Trigonal Pb3NiRhO6 from first principles

The starting structure is that of Ca3RhFeO6 (R-3c), with Fe replaced by Ni, and Ca replaced by Pb.

Method
VASP relaxed the atoms and the lattice in PBE+U, with PBE PAW potentials (O, Ni_pv, Rh_pv, Pb_d), a 520 eV cutoff, Gaussian smearing of 0.05 eV, U = 6.2 eV on Ni d and 3×3×3 k-points along the computed cell's own vectors. r2SCAN was run once at that geometry, with no U, from the same starting spins. The spins are collinear and spin–orbit coupling is left out, so no moment has an orbital part. An atom's moment is the part within a sphere round it, so the atoms' moments needn't add up to the cell's. In a test, such moments on V to Ni lay typically 0.2 to 0.4 μB from measured ordered moments.

Computing times, on virtual CPUs of a shared Intel Xeon server
Method | k-points | Work | Runs | Total CPU time
PBE+U (VASP) | 3×3×3 | 1 cell of 22 atoms, relaxed | 10 | 5.9 h
r2SCAN (VASP) | 3×3×3 | 1 cell of 22 atoms, fixed geometry | 1 | 3 h
A total includes any relaxation, mostly from another method's geometry, and further runs for band edges, spin states, other properties or references, whose cells and meshes can differ.

In a metal, r2SCAN tends to overstate moments. The PBE+U formation energy is against the pure elements, each relaxed by the same method but with no U on Ni. It includes the fitted corrections of Wang et al. (2021) that the Materials Project uses: −0.687 eV for each O and −2.541 eV for each Ni. In a test on known compounds, such values lay typically 0.05 eV per atom from measured enthalpies, and over 0.18 in one case of ten. It doesn't show whether the crystal is stable against other compounds.

Structure
The crystal is trigonal, R-3c (No. 167, hexagonal axes), with a = 10.048 Å, c = 10.961 Å. These and the sites are of the conventional cell, and the computed one has 22 atoms.

Element | Site | Position | Spin moment in PBE+U (μB) | Spin moment in r2SCAN (μB)
O | 36f | 0.1750, 0.0447, 0.1166 | −0.04 | −0.02
Ni | 6a | 0, 0, 1/4 | 1.75 | 1.55
Rh | 6b | 0, 0, 0 | −0.46 | −0.42
Pb | 18e | 0, 0.3386, 1/4 | −0.01 | 0.00

Results
Net spin moment of the 22-atom cell: PBE+U gives 2.00 μB, r2SCAN gives 2.00 μB
Formation energy: PBE+U gives −1.258 eV/atom
Volume: PBE+U gives 14.52 Å³ per atom

In PBE+U the state given has antiparallel spins that don't cancel, and no gap or one of under 0.1 eV. Its spins started with sizes of 3 μB on Ni and 1 μB on Rh. The crystal was first relaxed from a start with parallel spins, and two other patterns of signs were then tried at that geometry. Both ended with much the same moments as the first. An order that wasn't tried may lie lower. The relaxation kept the symmetry of the atoms and their starting spins. Any distortions of under 0.02 Å were then averaged out.